Relaxed structures: Ta2WMoSe8

One point defect at a time was put into Ta2WMoSe8: Se vacancy (next to 2 Ta and 1 W); Se vacancy (next to 2 Mo and 1 Ta); Ta vacancy (site 2 of 2). The perfect cell has 24 atoms. Its lattice was held, and the atoms relaxed.

A neutral Se vacancy (next to 2 Ta and 1 W) in Ta2WMoSe8 (Pmm2), 24-atom cell, relaxed in PBE+D3(BJ) (VASP):
23
Lattice="-6.7033 0 0 3.3517 0 5.8141 0 12.6292 0" pbc="T T T"
Se -1.676 1.66 0.947
Mo -5.027 6.322 0.974
Mo -1.676 6.315 0.954
Se -5.027 10.788 0.955
Se -1.676 10.999 0.979
Ta -3.497 0.026 1.83
Ta 0.145 0.026 1.83
Se -3.351 4.651 1.917
Se -0.001 4.651 1.917
Se -3.344 7.972 1.922
Se -0.008 7.972 1.922
Se -3.318 1.644 3.912
Se -0.034 1.644 3.912
Ta -3.368 6.313 3.89
Ta 0.016 6.313 3.89
Se -3.309 11.018 3.87
Se -0.043 11.018 3.87
W 1.676 0.001 4.827
Se -1.676 4.634 4.871
Se 1.676 4.609 4.869
Se -1.676 7.986 4.862
Se 1.676 8.011 4.864
W -1.676 0.015 5.021

A neutral Se vacancy (next to 2 Mo and 1 Ta) in Ta2WMoSe8 (Pmm2), 24-atom cell, relaxed in PBE+D3(BJ) (VASP):
23
Lattice="-6.7033 0 0 3.3517 0 5.8141 0 12.6292 0" pbc="T T T"
Se -5.026 1.696 0.969
Se -1.677 1.696 0.969
Mo -5.141 6.338 1.018
Mo -1.562 6.338 1.018
Se -5.027 10.922 0.967
Se -1.676 10.922 0.967
Se 0 4.551 1.91
Se -3.352 4.698 1.858
Se -3.352 7.964 1.88
Ta -3.352 12.625 1.925
Ta 0 12.626 1.921
Ta 0 6.322 3.713
Ta -3.352 6.312 3.849
Se -3.352 1.658 3.908
Se 0 1.653 3.911
Se -3.352 10.964 3.914
Se 0 10.972 3.913
W -1.678 0 4.888
W 1.678 0 4.888
Se -1.646 4.676 4.88
Se 1.646 4.676 4.88
Se -1.68 7.978 4.86
Se 1.68 7.978 4.86

A neutral Ta vacancy (site 2 of 2) in Ta2WMoSe8 (Pmm2), 24-atom cell, relaxed in PBE+D3(BJ) (VASP):
{"group": "Amm2", "cell": {"a": 12.629, "b": 6.703, "c": 11.628}, "sites": [["Mo", "4e", 0.5, 0.2498, 0.0841], ["Se", "4c", 0.1281, 0, 0.8361], ["Se", "4c", 0.13, 0, 0.3324], ["Se", "4c", 0.3684, 0, 0.1662], ["Se", "4c", 0.3686, 0, 0.6665], ["Se", "8f", 0.1347, 0.2474, 0.5791], ["Se", "8f", 0.3663, 0.25, 0.9196], ["Ta", "2a", 0, 0, 0.658], ["Ta", "2b", 0.5, 0, 0.3349], ["Ta", "2b", 0.5, 0, 0.836], ["W", "4d", 0, 0.2387, 0.4202]]}
